Sc2HfSnC (P4/mmm)

This crystal was built from Sc2HfInC (P4/mmm) by replacing In by Sn.

The geometry is from PBEsol (our DFT code, 420 eV cutoff) under symmetry constraints. Values from the hybrid HSE06 (our DFT code) follow a separate relaxation.

Computing times, on virtual CPUs of a shared AMD EPYC server
Method | k-points | One run
PBEsol (our DFT code) | 9×9×9 | 18 s on 1 CPU
r2SCAN (our DFT code) | 9×9×9 | 38 s on 1 CPU
OFR2 (VASP) | 9×9×9 | not given
HSE06 (our DFT code) | 7×7×7 | 27 s on 4 CPUs
One run is the wall time to compute the 5-atom cell from scratch, at fixed geometry with those k-points, plus any analysis of its bands, orbitals and charges, which differs between methods.

The formation energy's elemental references include diamond-cubic C. The plasma energy is the unscreened one, from the bands' slopes on the Fermi surface, which was sampled on a fine grid of its own, and not on the k-mesh. It is not the plasmon's energy, which is shifted by transitions between bands. Among metals that have been measured, Drude fits to optical data mostly come within 10% of such values for simple and noble metals. They are up to about 40% lower for transition metals and their compounds, and lower still for strongly correlated ones. The mean over directions is a root mean square. Spin-orbit coupling can matter with Hf: in tests on metals with 5d elements, it lowered the plasma energy by 5% typically and 17% at most. The resistivity is only the part that phonons cause in a perfect, ordered crystal, by the Boltzmann equation with harmonic phonons and no thermal expansion. In tests, half of 74 compounds measured 1.1 to 2 times r2SCAN's value, or 1.2 to 2.1 times PBEsol's, in part from their defects. A quarter measured more, carbides often several times as much, and a few about a third less than was computed. Spin-orbit coupling is left out, and can matter with Hf: in tests with Ta, W, Re, Ir and Pt, leaving it out put the resistivity 4 to 36% low. The mean over directions is the inverse of the mean conductivity, and is near a polycrystal's value. HSE06 tends to make a metal's bands too wide and its moments too large, so a GGA is often nearer to measurement.

data_Sc2HfSnC
_symmetry_space_group_name_H-M 'P4/mmm'
_symmetry_Int_Tables_number 123
_cell_length_a 4.472
_cell_length_b 4.472
_cell_length_c 4.461
_cell_angle_alpha 90
_cell_angle_beta 90
_cell_angle_gamma 90
loop_
_atom_site_label
_atom_site_fract_x
_atom_site_fract_y
_atom_site_fract_z
C1 0 0 0.5
Sc1 0 0.5 0.5
Sn1 0.5 0.5 0
Hf1 0 0 0

Method | Formation energy (eV/atom) | Volume per atom (Å³) | Resistivity from phonons at 300 K (mean over directions), in μΩ cm | Drude plasma energy (mean over directions), in eV
PBEsol | −0.757 | 17.84 | 29.9 | 3.64
HSE06 | −0.771 | 18.24 | n/a | n/a

It has no band gap in PBEsol, and the states at the Fermi level are mainly Sc d and Hf d. It has none in HSE06 either.

At 0 K, PBEsol finds no imaginary vibration in a supercell of 135 atoms.